Co3Se4 (Fd-3m)

Co3Se4 was modelled from Co3S4 (Fd-3m) by replacing S by Se.

How was it computed?
We optimised the atoms and lattice with plane-wave PBE in VASP, keeping the symmetry. For comparison we relaxed it with the machine-learned potential MACE-MPA-0.

Computing times, on virtual CPUs of a shared server
Method | k-points | One run
PBE (VASP) | 6×6×6 | 5.2 min on 4 CPUs
MACE-MPA-0 | n/a | under 1 s on 1 CPU
One run is the wall time to compute the 14-atom cell from scratch, at fixed geometry with those k-points, plus any analysis of its bands, orbitals and charges, which differs between methods.

The density of states is a broadened average over interpolated bands, and can be 20% or more from the value at the Fermi level itself. In a related crystal, the spin moment per atom still moved on a denser k-mesh. The spins were started parallel, and another order may lie lower.

What does the calculation predict?
Formation energy (eV/atom): PBE gives −0.286, MACE-MPA-0 gives −0.286
Spin moment per atom (μB): PBE gives 0.03
Volume per atom (Å³): PBE gives 17.03, MACE-MPA-0 gives 17.46
Bulk modulus (GPa): MACE-MPA-0 gives 100
Density of states within 0.4 eV of E_F (states/eV per atom): PBE gives 0.70

It has no band gap in PBE, and the states at the Fermi level are mainly Co d.

What has been measured?
A sample of this composition has been made, with a cell that fits C2/m (quoted by Ghalawat et al., 2025).

What is known of its stability?
At 0 K, MACE-MPA-0 finds no imaginary vibration at the zone centre.

Where are the atoms?
{"space_group": "Fd-3m (No. 227, origin choice 1)", "abc_angstrom": [9.843, 9.843, 9.843], "angles": [90, 90, 90], "sites": [["Se", "32e", 0.1175, 0.1175, 0.3825], ["Co", "16d", 0.125, 0.125, 0.625], ["Co", "8a", 0, 0, 0]]}